Tetragonal SrFe2S4 from first principles

SrFe2S4 was modelled from BaFe2S4 (I4/m) by replacing Ba by Sr.

Method
HSE06: hybrid DFT (our DFT code), gave the structure
r2SCAN: meta-GGA DFT (our DFT code), relaxed for itself

Computing times, on virtual CPUs of a shared AMD EPYC server
Method | k-points | One run
HSE06 (our DFT code) | 4×4×4 | 86 s on 2 CPUs
r2SCAN (our DFT code) | 6×6×6 | 82 s on 1 CPU
TASK (GPAW) | 6×6×6 | not given
MS-PBEl (VASP) | 6×6×6 | not given
HSE03 (our DFT code) | 3×3×3 | 94 s on 1 CPU
G0W0@r2SCAN (VASP) | 4×4×4 | not given
evGW0@r2SCAN (VASP) | 2×2×2 | not given
One run is the wall time to compute the 7-atom cell from scratch, at fixed geometry with those k-points, plus any analysis of its bands, orbitals and charges, which differs between methods. Semilocal runs correct the energies, forces and stresses of HSE06 (our DFT code) and HSE03 (our DFT code) for a coarse k-mesh, and a single run's time leaves them out.

A machine-learned potential finds that this structure, once disturbed, distorts and gains at least 41 meV per atom. The formation energy's elemental references include the S8 molecule. Bulk SrFe2S4 was computed with one antiparallel order, which can lower its symmetry. At its relaxed geometry under PBEsol, the parallel order ends about 155 meV per magnetic atom higher, and no other order was tried. That test may not hold for HSE06, which finds much larger moments.

Properties
Property | Method and value
Band gap (eV) | HSE06 gives 2.55, r2SCAN gives 1.25
Formation energy (eV/atom) | HSE06 gives −1.083, r2SCAN gives −1.096
Volume per atom (Å³) | HSE06 gives 23.80, r2SCAN gives 22.35
Harmonic-mean hole mass (m_e) | r2SCAN gives 1.36

In HSE06 the gap is indirect. The self-consistent evGW0@r2SCAN in the program VASP gives a band gap of 3.39 eV. PBEsol in our DFT code disagrees on the volume per atom, giving 19.30 Å³. The machine-learned potential SevenNet-l3i5 disagrees on the volume per atom, giving 19.36 Å³. PBEsol+DMFT in the program w2dynamics has no result, as it moved more charge than its fixed density allows.

Stability
At 0 K, HSE06 finds it unstable, with imaginary vibration at the zone centre (down to 65i cm⁻¹).

Structure
data_SrFe2S4
_symmetry_space_group_name_H-M 'I4/m'
_symmetry_Int_Tables_number 87
_cell_length_a 7.66
_cell_length_b 7.66
_cell_length_c 5.679
_cell_angle_alpha 90
_cell_angle_beta 90
_cell_angle_gamma 90
loop_
_atom_site_label
_atom_site_fract_x
_atom_site_fract_y
_atom_site_fract_z
S1 0.1772 0.3547 0
Fe1 0 0.5 0.25
Sr1 0 0 0